Relaxed structures: CdSiSbAs

In CdSiSbAs, every Cd atom was replaced by Mg, Zn or Hg. Each began in the structure of CdSiSbAs, and the atoms and the lattice relaxed within its symmetry.

CdSiSbAs (I212121), relaxed in r2SCAN (VASP):
{"group": "I2_12_12_1", "cell": {"a": 6.071, "b": 6.205, "c": 11.507}, "sites": [["As", "4b", 0.25, 0.4575, 0], ["Cd", "4c", 0, 0.25, 0.6138], ["Sb", "4a", 0.2219, 0, 0.25], ["Si", "4c", 0, 0.25, 0.1153]]}

MgSiSbAs (I212121), relaxed in PBEsol (Quantum ESPRESSO):
{"group": "I2_12_12_1", "cell": {"a": 6.07, "b": 6.232, "c": 11.152}, "sites": [["As", "4b", 0.25, 0.4565, 0], ["Mg", "4c", 0, 0.25, 0.6064], ["Sb", "4a", 0.2284, 0, 0.25], ["Si", "4c", 0, 0.25, 0.1176]]}

HgSiSbAs (I212121), relaxed in PBEsol (Quantum ESPRESSO):
{"group": "I2_12_12_1", "cell": {"a": 6.048, "b": 6.128, "c": 11.581}, "sites": [["As", "4b", 0.25, 0.4649, 0], ["Hg", "4c", 0, 0.25, 0.6172], ["Sb", "4a", 0.2214, 0, 0.25], ["Si", "4c", 0, 0.25, 0.1146]]}

HgSiSbAs (I212121), held on the lattice of CdSiSbAs, relaxed in r2SCAN (VASP):
{"group": "I2_12_12_1", "cell": {"a": 6.072, "b": 6.205, "c": 11.507}, "sites": [["As", "4b", 0.25, 0.4616, 0], ["Hg", "4c", 0, 0.25, 0.6192], ["Sb", "4a", 0.2188, 0, 0.25], ["Si", "4c", 0, 0.25, 0.1134]]}

HgSiSbAs (I212121), held on the lattice of CdSiSbAs, relaxed in PBEsol (Quantum ESPRESSO):
{"group": "I2_12_12_1", "cell": {"a": 6.03, "b": 6.15, "c": 11.503}, "sites": [["As", "4b", 0.25, 0.4646, 0], ["Hg", "4c", 0, 0.25, 0.617], ["Sb", "4a", 0.2215, 0, 0.25], ["Si", "4c", 0, 0.25, 0.1146]]}
